Relaxed structures: PdSeS

Biaxial strain was applied to PdSeS in the (001) plane. Positive strain is tensile. Indices refer to the conventional cell of the ordered crystal (Pca21). The atoms and the rest of the lattice relaxed, so that the only stress is the imposed one.

PdSeS (Pca21), -0.8% biaxial strain in the (001) plane, relaxed in rev-vdW-DF2 (VASP):
{"group": "Pca2_1", "cell": {"a": 5.726, "b": 5.631, "c": 7.592}, "sites": [["Pd", "4a", 0.0043, 0.7569, 0.005], ["S", "4a", 0.1159, 0.8607, 0.5902], ["Se", "4a", 0.1129, 0.3551, 0.9049]]}

PdSeS (Pca21), +0.8% biaxial strain in the (001) plane, relaxed in rev-vdW-DF2 (VASP):
{"group": "Pca2_1", "cell": {"a": 5.818, "b": 5.722, "c": 7.17}, "sites": [["Pd", "4a", 0.0045, 0.7572, 0.0054], ["S", "4a", 0.1158, 0.8617, 0.5909], ["Se", "4a", 0.1132, 0.3568, 0.9037]]}

PdSeS (Pca21), +1.6% biaxial strain in the (001) plane, relaxed in rev-vdW-DF2 (VASP) (doubtful):
{"group": "Pca2_1", "cell": {"a": 5.864, "b": 5.767, "c": 7.05}, "sites": [["Pd", "4a", 0.004, 0.7572, 0.0057], ["S", "4a", 0.1164, 0.8623, 0.5905], ["Se", "4a", 0.1128, 0.3576, 0.9038]]}

PdSeS (Pca21), +1.6% biaxial strain in the (001) plane, other dimensions held, relaxed in rev-vdW-DF2 (VASP):
{"group": "Pca2_1", "cell": {"a": 5.864, "b": 5.767, "c": 7.431}, "sites": [["Pd", "4a", 0.001, 0.757, 0.0054], ["S", "4a", 0.1205, 0.8637, 0.5853], ["Se", "4a", 0.1114, 0.3582, 0.9093]]}
